Relaxed structures: Cs3P2Cl9

One point defect at a time was put into Cs3P2Cl9: P vacancy; Cs vacancy (site 2 of 2). The perfect cell has 28 atoms. Its lattice was held, and the atoms relaxed.

A neutral P vacancy in Cs3P2Cl9 (P-3m1), 28-atom cell, spin-polarized, relaxed in r2SCAN (VASP):
27
Lattice="7.405 0 0 -3.7025 6.413 0 0 0 17.7613" pbc="T T T"
P 3.703 2.138 1.733
Cl 2.122 1.225 2.803
Cl 5.283 1.225 2.803
Cl 3.703 3.962 2.803
Cs 0 4.275 3.233
Cs 3.703 2.138 5.967
Cl 0 2.189 5.962
Cl -1.807 5.318 5.962
Cl 1.807 5.318 5.962
Cs 0 0 8.471
Cl 3.703 0.371 9.183
Cl 2.172 3.021 9.183
Cl 5.233 3.021 9.183
P 3.703 2.138 10.426
Cl 2.165 1.25 11.696
Cl 5.24 1.25 11.696
Cl 3.703 3.913 11.696
Cs 0 4.275 11.962
Cl 0 2.336 14.836
Cl -1.679 5.245 14.836
Cl 1.679 5.245 14.836
Cs 3.703 2.138 15.009
P 0 4.275 16.195
Cs 0 0 17.556
Cl -1.706 3.29 17.645
Cl 1.706 3.29 17.645
Cl 0 6.246 17.645

A neutral P vacancy in Cs3P2Cl9 (P-3m1), 28-atom cell, spin-polarized, relaxed in PBEsol (VASP):
27
Lattice="7.2755 0 0 -3.6377 6.3007 0 0 0 17.5346" pbc="T T T"
P 3.638 2.1 1.613
Cl 2.061 1.19 2.731
Cl 5.215 1.19 2.731
Cl 3.638 3.921 2.731
Cs 0 4.2 3.237
Cs 3.638 2.1 5.858
Cl 0 2.165 5.915
Cl -1.763 5.218 5.915
Cl 1.763 5.218 5.915
Cs 0 0 8.362
Cl 3.638 0.336 9.044
Cl 2.11 2.982 9.044
Cl 5.166 2.982 9.044
P 3.638 2.1 10.285
Cl 2.101 1.213 11.562
Cl 5.175 1.213 11.562
Cl 3.638 3.875 11.562
Cs 0 4.2 11.79
Cl 0 2.301 14.664
Cl -1.645 5.15 14.664
Cl 1.645 5.15 14.664
Cs 3.638 2.1 14.798
P 0 4.2 15.995
Cs 0 0 17.391
Cl -1.712 3.212 17.437
Cl 1.712 3.212 17.437
Cl 0 6.177 17.437

A neutral Cs vacancy (site 2 of 2) in Cs3P2Cl9 (P-3m1), 28-atom cell, relaxed in r2SCAN (VASP):
{"group": "P-3m1", "cell": {"a": 7.405, "c": 17.761}, "sites": [["Cl", "3e", 0, 0.5, 0], ["Cl", "3f", 0, 0.5, 0.5], ["Cl", "6i", 0.1885, 0.3769, 0.3371], ["Cl", "6i", 0.192, 0.384, 0.847], ["Cs", "1b", 0, 0, 0.5], ["Cs", "2d", "1/3", "2/3", 0.1517], ["Cs", "2d", "1/3", "2/3", 0.6579], ["P", "2d", "1/3", "2/3", 0.4044], ["P", "2d", "1/3", "2/3", 0.9124]]}

A neutral Cs vacancy (site 2 of 2) in Cs3P2Cl9 (P-3m1), 28-atom cell, relaxed in PBEsol (VASP):
{"group": "P-3m1", "cell": {"a": 7.275, "c": 17.535}, "sites": [["Cl", "3e", 0, 0.5, 0], ["Cl", "3f", 0, 0.5, 0.5], ["Cl", "6i", 0.1864, 0.3727, 0.3387], ["Cl", "6i", 0.1898, 0.3797, 0.8473], ["Cs", "1b", 0, 0, 0.5], ["Cs", "2d", "1/3", "2/3", 0.1535], ["Cs", "2d", "1/3", "2/3", 0.6616], ["P", "2d", "1/3", "2/3", 0.4083], ["P", "2d", "1/3", "2/3", 0.9151]]}
